CsRb2NbSe3Te (Cm)

This crystal was modelled from Rb3NbSe3Te (R3m) by replacing 33.3% of the Rb by Cs in an ordered pattern.

Method
Our DFT code relaxed the cell in r2SCAN, with our DFT code's soft PAW datasets, plane waves to 500 eV, Gaussian smearing of 0.02 eV. A copy was also relaxed with the hybrid HSE06 (VASP) and PBEsol (our DFT code).

Computing times, on virtual CPUs of a shared AMD EPYC server
Method | k-points | One run
r2SCAN (our DFT code) | 4×4×4 | 1.9 min on 1 CPU
PBEsol (our DFT code) | 4×4×4 | 68 s on 1 CPU
r2SCAN+D3(BJ) (our DFT code) | 4×4×4 | 64 s on 1 CPU
DD-r2SCANH (VASP) | 3×3×3 | not given
HSE06 (VASP) | 2×2×2 | not given
One run is the wall time to compute the 8-atom cell from scratch, at fixed geometry with those k-points, plus any analysis of its bands, orbitals and charges, which differs between methods. One run of DD-r2SCANH (VASP) leaves out the run for its permittivity. Semilocal runs correct the energies, forces and stresses of HSE06 (VASP) for a coarse k-mesh, and a single run's time leaves them out.

Spin-orbit coupling is left out of the properties listed below, though the crystal holds Te. The HSE06 k-mesh is coarse, which can put its gap about 0.05 eV off.

Properties
Property | r2SCAN | HSE06 | PBEsol
Band gap (eV) | 2.12 | 2.65 | 1.82
Formation energy (eV/atom) | −1.261 | −1.178 | −1.007
Volume per atom (Å³) | 40.13 | 40.72 | 38.04
Mean static permittivity | 7.5 | n/a | 8.1
Bulk modulus (GPa) | n/a | n/a | 13
Harmonic-mean electron mass (m_e) | 1.313 | 1.110 | 1.158

In r2SCAN the gap is direct; the valence edge is mainly Se p and Te p; the conduction edge is mainly Nb d. The hybrid DD-r2SCANH in the program VASP disagrees on the band gap, giving 3.52 eV.

Stability
At 0 K, r2SCAN finds no imaginary vibration at the zone centre.

Structure
The crystal is monoclinic (Cm). Its primitive cell in extended XYZ format, in Å:
8
Lattice="5.8422 2.8871 2.7311 -6.262 3.6154 2.727 0.4208 -6.503 2.7311" pbc="T T T"
Se -2.103 1.214 6
Se -0.111 -2.152 5.897
Se 1.808 1.172 5.897
Cs -3.453 1.994 2.506
Rb 0.65 -3.58 2.877
Rb 3.425 1.227 2.877
Nb -0.166 0.096 5.093
Te -0.046 0.026 2.413